Trigonal Hf2Zr3S7Se3 from first principles

This crystal was modelled from Hf2Sn3S7Se3 (P3m1; itself made from SnS2 by substitution) by replacing Sn by Zr.

rev-vdW-DF2: plane-wave DFT (VASP), gave the structure
HSE06@PBE: hybrid DFT (GPAW), at the rev-vdW-DF2 geometry
LDA: plane-wave DFT (Quantum ESPRESSO), at the rev-vdW-DF2 geometry

Computing times, on virtual CPUs of a shared server
Method | k-points | One run
rev-vdW-DF2 (VASP) | 10×10×1 | not given
LDA (Quantum ESPRESSO) | 10×10×1 | 12 min on 6 CPUs
HSE06@PBE (GPAW) | 6×6×1 | not given
One run is the wall time to compute the 15-atom cell from scratch, at fixed geometry with those k-points, plus any analysis of its bands, orbitals and charges, which differs between methods.

The formation energy's elemental references include the S8 molecule.

The crystal is trigonal (P3m1). Its primitive cell in fractional coordinates:
a, b, c = 3.672, 3.672, 29.6 Å; α, β, γ = 90°, 90°, 120°
S 0.3333 0.6667 0.0537
S 0.6667 0.3333 0.1522
S 0.3333 0.6667 0.2486
S 0.3333 0.6667 0.4514
S 0.6667 0.3333 0.5498
S 0.3333 0.6667 0.6479
S 0.6667 0.3333 0.7456
Se 0.6667 0.3333 0.349
Se 0.3333 0.6667 0.8499
Se 0.6667 0.3333 0.9494
Zr 0 0 0.0056
Zr 0 0 0.5988
Zr 0 0 0.7937
Hf 0 0 0.2004
Hf 0 0 0.4041

Property | Method and value
Band gap (eV) | rev-vdW-DF2 gives 0.37, HSE06@PBE gives 1.26, LDA gives 0.30
Formation energy (eV/atom) | rev-vdW-DF2 gives −1.610
Volume per atom (Å³) | rev-vdW-DF2 gives 23.04
Harmonic-mean electron mass (m_e) | LDA gives 0.579
Harmonic-mean hole mass (m_e) | LDA gives 0.30

In rev-vdW-DF2 the gap is indirect; the valence edge is mainly Se p and S p; the conduction edge is mainly Zr d.